Computed properties of VNi2S6 (C2/m)

VNi2S6 was modelled from VNi2Te6 (C2/m) by replacing Te by S.

How was it computed?
We optimised the atoms and lattice with plane-wave r2SCAN+rVV10, keeping the symmetry. For comparison we relaxed it with rVV10.

Computing times, on virtual CPUs of a shared AMD EPYC server
Method | k-points | One run
r2SCAN+rVV10 | 9×9×9 | 3.7 min on 4 CPUs
rVV10 | 9×9×9 | 2.1 min on 2 CPUs
HSE06 | 9×9×9 | 4.3 min on 16 CPUs
HSE12s | 5×5×5 | 2.5 min on 4 CPUs
PBEsol+DMFT (w2dynamics) | 12×12×12 | not given
One run is the wall time to compute the 9-atom cell from scratch, at fixed geometry with those k-points, plus any analysis of its bands, orbitals and charges, which differs between methods. DMFT's k-points and times are for primitive cells, which can have fewer atoms, and one run covers its bands and all the iterations of its loop.

A machine-learned potential finds that this structure, once disturbed, distorts and gains at least 19 meV per atom. r2SCAN+rVV10 tends to overstate a metal's moments. The formation energy's elemental references include the S8 molecule. Bulk VNi2S6 was computed with parallel spins. At its relaxed geometry under rVV10, the lower of two antiparallel starts ends about 15 meV per magnetic atom higher, and no other order was tried. That test may not hold for r2SCAN+rVV10, which finds much larger moments.

Where are the atoms?
data_VNi2S6
_symmetry_space_group_name_H-M 'C2/m'
_symmetry_Int_Tables_number 12
_cell_length_a 11.274
_cell_length_b 3.295
_cell_length_c 9.445
_cell_angle_alpha 90
_cell_angle_beta 116.71
_cell_angle_gamma 90
loop_
_atom_site_label
_atom_site_fract_x
_atom_site_fract_y
_atom_site_fract_z
V1 0 0 0
Ni1 0.3332 0 0.666
S1 0.0122 0 0.2566
S2 0.317 0 0.4218
S3 0.6673 0 0.0915

What does the calculation predict?
Property | Method and value
Formation energy (eV/atom) | r2SCAN+rVV10 gives −0.602, rVV10 gives −0.523
Spin moment per atom (μB) | r2SCAN+rVV10 gives 0.12, rVV10 gives 0.12
Volume per atom (Å³) | r2SCAN+rVV10 gives 17.41, rVV10 gives 17.89
Bulk modulus (GPa) | rVV10 gives 45

It has no band gap in r2SCAN+rVV10, and the states at the Fermi level are mainly S p and V d. Dynamical mean-field theory (PBEsol+DMFT in w2dynamics; U = 8.5 eV and J = 0.93 eV on Ni d; U = 4.9 eV and J = 0.64 eV on V d; a static U of 3 eV on S p) describes the paramagnet at 600 K. Such results depend on U and J, and some true Mott insulators stay metals. The paramagnet is a metal whose quasiparticles are damped, so its mass enhancement is rough. It has a mass enhancement of 1.5 and unscreened d moments of up to 0.8 μB.

What is known of its stability?
At 0 K, rVV10 finds it unstable, with imaginary vibration at the zone centre (down to 176i cm⁻¹).